Relaxed structures: V4GaGe

In V4GaGe, every V atom was replaced by Ti, Mo or W. Each began in the structure of V4GaGe, and the atoms and the lattice relaxed within its symmetry.

Ti4GaGe (P4/mmm), relaxed in PBEsol:
{"group": "P4/mmm", "cell": {"a": 3.27, "c": 8.786}, "sites": [["Ga", "1a", 0, 0, 0], ["Ge", "1d", 0.5, 0.5, 0.5], ["Ti", "2g", 0, 0, 0.3432], ["Ti", "2h", 0.5, 0.5, 0.1695]]}

Mo4GaGe (P4/mmm), relaxed in PBEsol:
{"group": "P4/mmm", "cell": {"a": 3.205, "c": 8.711}, "sites": [["Ga", "1a", 0, 0, 0], ["Ge", "1d", 0.5, 0.5, 0.5], ["Mo", "2g", 0, 0, 0.3289], ["Mo", "2h", 0.5, 0.5, 0.1711]]}

W4GaGe (P4/mmm), relaxed in PBEsol:
{"group": "P4/mmm", "cell": {"a": 3.239, "c": 8.684}, "sites": [["Ga", "1a", 0, 0, 0], ["Ge", "1d", 0.5, 0.5, 0.5], ["W", "2g", 0, 0, 0.3291], ["W", "2h", 0.5, 0.5, 0.1685]]}

Ti4GaGe (P4/mmm), held on the lattice of V4GaGe, relaxed in r2SCAN:
{"group": "P4/mmm", "cell": {"a": 3.153, "c": 8.196}, "sites": [["Ga", "1a", 0, 0, 0], ["Ge", "1d", 0.5, 0.5, 0.5], ["Ti", "2g", 0, 0, 0.3422], ["Ti", "2h", 0.5, 0.5, 0.1669]]}

Ti4GaGe (P4/mmm), held on the lattice of V4GaGe, relaxed in PBEsol:
{"group": "P4/mmm", "cell": {"a": 3.133, "c": 8.157}, "sites": [["Ga", "1a", 0, 0, 0], ["Ge", "1d", 0.5, 0.5, 0.5], ["Ti", "2g", 0, 0, 0.3422], ["Ti", "2h", 0.5, 0.5, 0.167]]}
